Relaxed structures: MgZr4Zn

In MgZr4Zn, a fraction x of the Zr atoms was replaced by Hf. Every composition used one cell of 12 atoms with 8 of these sites, and the atoms and the lattice relaxed.

MgZr4Zn (P4/mmm), relaxed in vdW-DF2 (VASP) (doubtful: it relaxed to a cell whose proportions differ from the given one's by over 8%):
{"group": "P4/mmm", "cell": {"a": 3.259, "c": 12.913}, "sites": [["Mg", "1a", 0, 0, 0], ["Zn", "1d", 0.5, 0.5, 0.5], ["Zr", "2g", 0, 0, 0.3545], ["Zr", "2h", 0.5, 0.5, 0.1816]]}

MgZr4Zn (P4/mmm), relaxed in LDA (SIESTA):
{"group": "P4/mmm", "cell": {"a": 2.975, "c": 13.633}, "sites": [["Mg", "1a", 0, 0, 0], ["Zn", "1d", 0.5, 0.5, 0.5], ["Zr", "2g", 0, 0, 0.3537], ["Zr", "2h", 0.5, 0.5, 0.1844]]}

Mg2HfZr7Zn2 (I4mm), relaxed in vdW-DF2 (VASP):
{"group": "I4mm", "cell": {"a": 4.611, "c": 25.71}, "sites": [["Hf", "2a", 0, 0, 0.1764], ["Mg", "2a", 0, 0, 0.0003], ["Mg", "2a", 0, 0, 0.5003], ["Zn", "4b", 0, 0.5, 0.2492], ["Zr", "2a", 0, 0, 0.3218], ["Zr", "2a", 0, 0, 0.6776], ["Zr", "2a", 0, 0, 0.8227], ["Zr", "4b", 0, 0.5, 0.092], ["Zr", "4b", 0, 0.5, 0.4092]]}

Mg2HfZr7Zn2 (I4mm), relaxed in r2SCAN (our DFT code):
{"group": "I4mm", "cell": {"a": 4.542, "c": 25.318}, "sites": [["Hf", "2a", 0, 0, 0.1787], ["Mg", "2a", 0, 0, 0.0003], ["Mg", "2a", 0, 0, 0.5003], ["Zn", "4b", 0, 0.5, 0.2491], ["Zr", "2a", 0, 0, 0.3198], ["Zr", "2a", 0, 0, 0.6796], ["Zr", "2a", 0, 0, 0.8209], ["Zr", "4b", 0, 0.5, 0.0944], ["Zr", "4b", 0, 0.5, 0.4067]]}

Mg2HfZr7Zn2 (I4mm), relaxed in HSEsol (our DFT code):
{"group": "I4mm", "cell": {"a": 4.523, "c": 25.06}, "sites": [["Hf", "2a", 0, 0, 0.1781], ["Mg", "2a", 0, 0, 0.0001], ["Mg", "2a", 0, 0, 0.5003], ["Zn", "4b", 0, 0.5, 0.2494], ["Zr", "2a", 0, 0, 0.3206], ["Zr", "2a", 0, 0, 0.6791], ["Zr", "2a", 0, 0, 0.8215], ["Zr", "4b", 0, 0.5, 0.0946], ["Zr", "4b", 0, 0.5, 0.4062]]}

Mg2Hf5Zr3Zn2 (Imm2), relaxed in vdW-DF2 (VASP):
{"group": "Imm2", "cell": {"a": 4.605, "b": 4.609, "c": 25.315}, "sites": [["Hf", "2a", 0, 0, 0.1751], ["Hf", "2a", 0, 0, 0.8256], ["Hf", "2b", 0, 0.5, 0.0916], ["Hf", "2b", 0, 0.5, 0.4087], ["Hf", "2b", 0, 0.5, 0.9085], ["Mg", "2a", 0, 0, 0.4995], ["Mg", "2a", 0, 0, 0.9995], ["Zn", "2b", 0, 0.5, 0.2504], ["Zn", "2b", 0, 0.5, 0.7501], ["Zr", "2a", 0, 0, 0.3236], ["Zr", "2a", 0, 0, 0.6773], ["Zr", "2b", 0, 0.5, 0.59]]}

Mg2Hf5Zr3Zn2 (Imm2), relaxed in r2SCAN (our DFT code):
{"group": "Imm2", "cell": {"a": 4.529, "b": 4.532, "c": 24.927}, "sites": [["Hf", "2a", 0, 0, 0.1774], ["Hf", "2a", 0, 0, 0.8234], ["Hf", "2b", 0, 0.5, 0.0937], ["Hf", "2b", 0, 0.5, 0.4066], ["Hf", "2b", 0, 0.5, 0.9064], ["Mg", "2a", 0, 0, 0.4994], ["Mg", "2a", 0, 0, 0.9994], ["Zn", "2b", 0, 0.5, 0.2504], ["Zn", "2b", 0, 0.5, 0.7502], ["Zr", "2a", 0, 0, 0.3215], ["Zr", "2a", 0, 0, 0.6793], ["Zr", "2b", 0, 0.5, 0.5922]]}

Mg2Hf5Zr3Zn2 (Imm2), relaxed in HSE06 (our DFT code):
{"group": "Imm2", "cell": {"a": 4.589, "b": 4.592, "c": 24.558}, "sites": [["Hf", "2a", 0, 0, 0.1765], ["Hf", "2a", 0, 0, 0.824], ["Hf", "2b", 0, 0.5, 0.0935], ["Hf", "2b", 0, 0.5, 0.4068], ["Hf", "2b", 0, 0.5, 0.9066], ["Mg", "2a", 0, 0, 0.4997], ["Mg", "2a", 0, 0, 0.9997], ["Zn", "2b", 0, 0.5, 0.2503], ["Zn", "2b", 0, 0.5, 0.7501], ["Zr", "2a", 0, 0, 0.3225], ["Zr", "2a", 0, 0, 0.6782], ["Zr", "2b", 0, 0.5, 0.5922]]}

Mg2Hf5Zr3Zn2 (Imm2), relaxed in HSEsol (our DFT code):
{"group": "Imm2", "cell": {"a": 4.531, "b": 4.536, "c": 24.551}, "sites": [["Hf", "2a", 0, 0, 0.1769], ["Hf", "2a", 0, 0, 0.8236], ["Hf", "2b", 0, 0.5, 0.094], ["Hf", "2b", 0, 0.5, 0.4063], ["Hf", "2b", 0, 0.5, 0.9061], ["Mg", "2a", 0, 0, 0.4996], ["Mg", "2a", 0, 0, 0.9996], ["Zn", "2b", 0, 0.5, 0.2503], ["Zn", "2b", 0, 0.5, 0.7501], ["Zr", "2a", 0, 0, 0.3219], ["Zr", "2a", 0, 0, 0.6787], ["Zr", "2b", 0, 0.5, 0.5927]]}

Mg2Hf5Zr3Zn2 (Imm2), relaxed in LDA (SIESTA):
{"group": "Imm2", "cell": {"a": 4.37, "b": 4.376, "c": 24.916}, "sites": [["Hf", "2a", 0, 0, 0.1781], ["Hf", "2a", 0, 0, 0.823], ["Hf", "2b", 0, 0.5, 0.0941], ["Hf", "2b", 0, 0.5, 0.4061], ["Hf", "2b", 0, 0.5, 0.9059], ["Mg", "2a", 0, 0, 0.4993], ["Mg", "2a", 0, 0, 0.9993], ["Zn", "2b", 0, 0.5, 0.2504], ["Zn", "2b", 0, 0.5, 0.7503], ["Zr", "2a", 0, 0, 0.3213], ["Zr", "2a", 0, 0, 0.6798], ["Zr", "2b", 0, 0.5, 0.5925]]}

MgHf3ZrZn (I4/mmm), relaxed in vdW-DF2 (VASP):
{"group": "I4/mmm", "cell": {"a": 4.606, "c": 25.203}, "sites": [["Hf", "4e", 0, 0, 0.1743], ["Hf", "8g", 0, 0.5, 0.0909], ["Mg", "2a", 0, 0, 0], ["Mg", "2b", 0, 0, 0.5], ["Zn", "4d", 0, 0.5, 0.25], ["Zr", "4e", 0, 0, 0.3236]]}

MgHf3ZrZn (I4/mmm), relaxed in r2SCAN (our DFT code):
{"group": "I4/mmm", "cell": {"a": 4.533, "c": 24.745}, "sites": [["Hf", "4e", 0, 0, 0.1764], ["Hf", "8g", 0, 0.5, 0.0928], ["Mg", "2a", 0, 0, 0], ["Mg", "2b", 0, 0, 0.5], ["Zn", "4d", 0, 0.5, 0.25], ["Zr", "4e", 0, 0, 0.3216]]}

MgHf3ZrZn (I4/mmm), relaxed in HSEsol (our DFT code):
{"group": "I4/mmm", "cell": {"a": 4.539, "c": 24.383}, "sites": [["Hf", "4e", 0, 0, 0.1763], ["Hf", "8g", 0, 0.5, 0.0933], ["Mg", "2a", 0, 0, 0], ["Mg", "2b", 0, 0, 0.5], ["Zn", "4d", 0, 0.5, 0.25], ["Zr", "4e", 0, 0, 0.322]]}

MgHf4Zn (P4/mmm), relaxed in PBEsol (our DFT code):
{"group": "P4/mmm", "cell": {"a": 3.142, "c": 12.458}, "sites": [["Hf", "2g", 0, 0, 0.3557], ["Hf", "2h", 0.5, 0.5, 0.1891], ["Mg", "1a", 0, 0, 0], ["Zn", "1d", 0.5, 0.5, 0.5]]}

MgHf4Zn (P4/mmm), relaxed in vdW-DF2 (VASP):
{"group": "P4/mmm", "cell": {"a": 3.244, "c": 12.599}, "sites": [["Hf", "2g", 0, 0, 0.3513], ["Hf", "2h", 0.5, 0.5, 0.1842], ["Mg", "1a", 0, 0, 0], ["Zn", "1d", 0.5, 0.5, 0.5]]}

MgHf4Zn (P4/mmm), relaxed in r2SCAN (our DFT code):
{"group": "P4/mmm", "cell": {"a": 3.193, "c": 12.355}, "sites": [["Hf", "2g", 0, 0, 0.3558], ["Hf", "2h", 0.5, 0.5, 0.1883], ["Mg", "1a", 0, 0, 0], ["Zn", "1d", 0.5, 0.5, 0.5]]}

MgHf4Zn (P4/mmm), relaxed in HSE06 (our DFT code):
{"group": "P4/mmm", "cell": {"a": 3.238, "c": 12.214}, "sites": [["Hf", "2g", 0, 0, 0.3541], ["Hf", "2h", 0.5, 0.5, 0.1876], ["Mg", "1a", 0, 0, 0], ["Zn", "1d", 0.5, 0.5, 0.5]]}

MgHf4Zn (P4/mmm), relaxed in HSEsol (our DFT code):
{"group": "P4/mmm", "cell": {"a": 3.199, "c": 12.189}, "sites": [["Hf", "2g", 0, 0, 0.3549], ["Hf", "2h", 0.5, 0.5, 0.1886], ["Mg", "1a", 0, 0, 0], ["Zn", "1d", 0.5, 0.5, 0.5]]}
